Relaxed structures: PtCo3Al4

A uniaxial stress strained PtCo3Al4 along [110]. Positive strain is tensile. Indices refer to the conventional cell of the ordered crystal (P4/mmm). The atoms and the rest of the lattice relaxed, so that the only stress is the imposed one.

PtCo3Al4 (P4/mmm), relaxed in LDA (GPAW):
{"group": "P4/mmm", "cell": {"a": 2.776, "c": 12.195}, "sites": [["Al", "2h", 0.5, 0.5, 0.1171], ["Al", "2h", 0.5, 0.5, 0.3525], ["Co", "1a", 0, 0, 0], ["Co", "2g", 0, 0, 0.2349], ["Pt", "1b", 0, 0, 0.5]]}

PtCo3Al4 (P4/mmm), -0.75% uniaxial strain along [110], relaxed in r2SCAN (VASP):
{"group": "Cmmm", "cell": {"a": 3.931, "b": 3.964, "c": 12.315}, "sites": [["Al", "4l", 0, 0.5, 0.117], ["Al", "4l", 0, 0.5, 0.3526], ["Co", "2a", 0, 0, 0], ["Co", "4k", 0, 0, 0.2344], ["Pt", "2d", 0, 0, 0.5]]}

PtCo3Al4 (P4/mmm), -0.75% uniaxial strain along [110], relaxed in PBEsol (VASP):
{"group": "Cmmm", "cell": {"a": 3.927, "b": 3.959, "c": 12.332}, "sites": [["Al", "4l", 0, 0.5, 0.1171], ["Al", "4l", 0, 0.5, 0.3529], ["Co", "2a", 0, 0, 0], ["Co", "4k", 0, 0, 0.235], ["Pt", "2d", 0, 0, 0.5]]}

PtCo3Al4 (P4/mmm), -0.75% uniaxial strain along [110], relaxed in LDA (GPAW):
{"group": "Cmmm", "cell": {"a": 3.897, "b": 3.928, "c": 12.245}, "sites": [["Al", "4l", 0, 0.5, 0.117], ["Al", "4l", 0, 0.5, 0.3523], ["Co", "2a", 0, 0, 0], ["Co", "4k", 0, 0, 0.2348], ["Pt", "2d", 0, 0, 0.5]]}

PtCo3Al4 (P4/mmm), +0.75% uniaxial strain along [110], relaxed in r2SCAN (VASP):
{"group": "Cmmm", "cell": {"a": 3.959, "b": 3.991, "c": 12.228}, "sites": [["Al", "4l", 0, 0.5, 0.1172], ["Al", "4l", 0, 0.5, 0.353], ["Co", "2a", 0, 0, 0], ["Co", "4k", 0, 0, 0.2347], ["Pt", "2d", 0, 0, 0.5]]}

PtCo3Al4 (P4/mmm), +0.75% uniaxial strain along [110], relaxed in PBEsol (VASP):
{"group": "Cmmm", "cell": {"a": 3.955, "b": 3.987, "c": 12.236}, "sites": [["Al", "4l", 0, 0.5, 0.1173], ["Al", "4l", 0, 0.5, 0.3531], ["Co", "2a", 0, 0, 0], ["Co", "4k", 0, 0, 0.2353], ["Pt", "2d", 0, 0, 0.5]]}

PtCo3Al4 (P4/mmm), +0.75% uniaxial strain along [110], relaxed in LDA (GPAW):
{"group": "Cmmm", "cell": {"a": 3.925, "b": 3.956, "c": 12.144}, "sites": [["Al", "4l", 0, 0.5, 0.1172], ["Al", "4l", 0, 0.5, 0.3526], ["Co", "2a", 0, 0, 0], ["Co", "4k", 0, 0, 0.2351], ["Pt", "2d", 0, 0, 0.5]]}

PtCo3Al4 (P4/mmm), +1.5% uniaxial strain along [110], relaxed in r2SCAN (VASP):
{"group": "Cmmm", "cell": {"a": 3.957, "b": 4.02, "c": 12.183}, "sites": [["Al", "4l", 0, 0.5, 0.1173], ["Al", "4l", 0, 0.5, 0.3532], ["Co", "2a", 0, 0, 0], ["Co", "4k", 0, 0, 0.235], ["Pt", "2d", 0, 0, 0.5]]}

PtCo3Al4 (P4/mmm), +1.5% uniaxial strain along [110], relaxed in PBEsol (VASP):
{"group": "Cmmm", "cell": {"a": 3.954, "b": 4.016, "c": 12.187}, "sites": [["Al", "4l", 0, 0.5, 0.1174], ["Al", "4l", 0, 0.5, 0.3533], ["Co", "2a", 0, 0, 0], ["Co", "4k", 0, 0, 0.2355], ["Pt", "2d", 0, 0, 0.5]]}

PtCo3Al4 (P4/mmm), +1.5% uniaxial strain along [110], relaxed in LDA (GPAW):
{"group": "Cmmm", "cell": {"a": 3.925, "b": 3.985, "c": 12.092}, "sites": [["Al", "4l", 0, 0.5, 0.1173], ["Al", "4l", 0, 0.5, 0.3528], ["Co", "2a", 0, 0, 0], ["Co", "4k", 0, 0, 0.2353], ["Pt", "2d", 0, 0, 0.5]]}

PtCo3Al4 (P4/mmm), +1.5% uniaxial strain along [110], other dimensions held, relaxed in r2SCAN (VASP):
{"group": "Cmmm", "cell": {"a": 3.961, "b": 4.02, "c": 12.273}, "sites": [["Al", "4l", 0, 0.5, 0.1172], ["Al", "4l", 0, 0.5, 0.353], ["Co", "2a", 0, 0, 0], ["Co", "4k", 0, 0, 0.2348], ["Pt", "2d", 0, 0, 0.5]]}

PtCo3Al4 (P4/mmm), +1.5% uniaxial strain along [110], other dimensions held, relaxed in PBEsol (VASP):
{"group": "Cmmm", "cell": {"a": 3.957, "b": 4.016, "c": 12.284}, "sites": [["Al", "4l", 0, 0.5, 0.1173], ["Al", "4l", 0, 0.5, 0.3532], ["Co", "2a", 0, 0, 0], ["Co", "4k", 0, 0, 0.2353], ["Pt", "2d", 0, 0, 0.5]]}

PtCo3Al4 (P4/mmm), +1.5% uniaxial strain along [110], other dimensions held, relaxed in LDA (GPAW):
{"group": "Cmmm", "cell": {"a": 3.926, "b": 3.985, "c": 12.195}, "sites": [["Al", "4l", 0, 0.5, 0.1172], ["Al", "4l", 0, 0.5, 0.3526], ["Co", "2a", 0, 0, 0], ["Co", "4k", 0, 0, 0.2351], ["Pt", "2d", 0, 0, 0.5]]}
